Relaxed structures: AlBPSb

In AlBPSb, every Al atom was replaced by Ga or In. Each began in the structure of AlBPSb, and the atoms and the lattice relaxed within its symmetry.

GaBPSb (R3m), unstable to distortion according to a learned potential, relaxed in rev-vdW-DF2 (VASP):
{"group": "R3m", "cell": {"a": 3.186, "c": 25.506}, "sites": [["B", "3a", 0, 0, 0.4916], ["Ga", "3a", 0, 0, 0.0368], ["P", "3a", 0, 0, 0.1361], ["Sb", "3a", 0, 0, 0.5855]]}

InBPSb (R3m), unstable to distortion according to a learned potential, relaxed in rev-vdW-DF2 (VASP):
{"group": "R3m", "cell": {"a": 3.213, "c": 26.93}, "sites": [["B", "3a", 0, 0, 0.493], ["In", "3a", 0, 0, 0.0372], ["P", "3a", 0, 0, 0.1384], ["Sb", "3a", 0, 0, 0.5815]]}
